Computed properties of Hf4Ti8BiSb3 (Cm)

This crystal was built from HfTi2Sb (Cmcm) by replacing 25% of the Sb by Bi in an ordered pattern.

r2SCAN: meta-GGA DFT (VASP), gave the structure
PBEsol: plane-wave DFT (Quantum ESPRESSO), relaxed for itself
PET-MAD-S 1.6: machine-learned potential, relaxed for itself

Computing times, on virtual CPUs of a shared Intel Xeon server
Method | k-points | One run
r2SCAN (VASP) | 6×6×3 | not given
r2SCAN (GPAW) | 6×6×3 | 58 min on 8 CPUs
PBEsol (Quantum ESPRESSO) | 6×6×3 | not given
PET-MAD-S 1.6 | n/a | under 1 s on 1 CPU
One run is the wall time to compute the 16-atom cell from scratch, at fixed geometry with those k-points, plus any analysis of its bands, orbitals and charges, which differs between methods.

The density of states is a broadened average over interpolated bands, and can be 20% or more from the value at the Fermi level itself. The k-mesh alone can make changes of about 3% in the density of states, so its trend here is hardly resolved.

data_Hf4Ti8BiSb3
_symmetry_space_group_name_H-M 'Cm'
_symmetry_Int_Tables_number 8
_cell_length_a 7.891
_cell_length_b 7.896
_cell_length_c 10.314
_cell_angle_alpha 90
_cell_angle_beta 100.98
_cell_angle_gamma 90
loop_
_atom_site_label
_atom_site_fract_x
_atom_site_fract_y
_atom_site_fract_z
Ti1 0.6512 0 0.1046
Ti2 0.1514 0 0.1042
Ti3 0.0995 0.2524 0.899
Ti4 0.8472 0 0.8992
Ti5 0.3521 0 0.8996
Ti6 0.4012 0.25 0.1041
Bi1 0.0473 0 0.6884
Sb1 0.5467 0 0.6878
Sb2 0.2028 0.2498 0.311
Hf1 0.9733 0 0.3943
Hf2 0.4746 0 0.3983
Hf3 0.2746 0.2502 0.5978

Property | r2SCAN | PBEsol | PET-MAD-S 1.6
Formation energy (eV/atom) | −0.383 | −0.377 | −0.378
Volume per atom (Å³) | 19.72 | 19.23 | 19.77
Bulk modulus (GPa) | n/a | n/a | 105
Density of states within 0.4 eV of E_F (states/eV per atom) | 0.75 | 0.78 | n/a

It has no band gap in r2SCAN, and the states at the Fermi level are mainly Ti d.

At 0 K, PET-MAD-S 1.6 finds no imaginary vibration in a supercell of 64 atoms.